Relaxed structures: MoSTe

In MoSTe, every Mo atom was replaced by Hf, W or Re. Each began in the structure of MoSTe, and the atoms and the lattice relaxed within its symmetry.

MoSTe (R3m), relaxed in PBE+D3(BJ) (VASP):
{"group": "R3m", "cell": {"a": 3.326, "c": 19.122}, "sites": [["Mo", "3a", 0, 0, 0.0076], ["S", "3a", 0, 0, 0.4177], ["Te", "3a", 0, 0, 0.2407]]}

MoSTe (R3m), relaxed in r2SCAN+rVV10 (VASP):
{"group": "R3m", "cell": {"a": 3.359, "c": 19.808}, "sites": [["Mo", "3a", 0, 0, 0.9929], ["S", "3a", 0, 0, 0.5858], ["Te", "3a", 0, 0, 0.7553]]}

MoSTe (R3m), relaxed in LDA (SIESTA):
{"group": "R3m", "cell": {"a": 3.325, "c": 19.096}, "sites": [["Mo", "3a", 0, 0, 0.0078], ["S", "3a", 0, 0, 0.4175], ["Te", "3a", 0, 0, 0.2407]]}

HfSTe (R3m), relaxed in PBE+D3(BJ) (VASP):
{"group": "R3m", "cell": {"a": 3.661, "c": 19.654}, "sites": [["Hf", "3a", 0, 0, 0.9901], ["S", "3a", 0, 0, 0.5854], ["Te", "3a", 0, 0, 0.7585]]}

WSTe (R3m), relaxed in PBE+D3(BJ) (VASP):
{"group": "R3m", "cell": {"a": 3.326, "c": 19.313}, "sites": [["S", "3a", 0, 0, 0.5826], ["Te", "3a", 0, 0, 0.7588], ["W", "3a", 0, 0, 0.9926]]}

ReSTe (R3m), relaxed in r2SCAN+rVV10 (VASP):
{"group": "R3m", "cell": {"a": 3.285, "c": 20.32}, "sites": [["Re", "3a", 0, 0, 0.0098], ["S", "3a", 0, 0, 0.4124], ["Te", "3a", 0, 0, 0.2438]]}

ReSTe (R3m), relaxed in LDA (SIESTA):
{"group": "R3m", "cell": {"a": 3.239, "c": 19.744}, "sites": [["Re", "3a", 0, 0, 0.9889], ["S", "3a", 0, 0, 0.5841], ["Te", "3a", 0, 0, 0.7609]]}

HfSTe (R3m), held on the lattice of MoSTe, relaxed in PBE+D3(BJ) (VASP):
{"group": "R3m", "cell": {"a": 3.326, "c": 19.122}, "sites": [["Hf", "3a", 0, 0, 0.0108], ["S", "3a", 0, 0, 0.4246], ["Te", "3a", 0, 0, 0.2306]]}
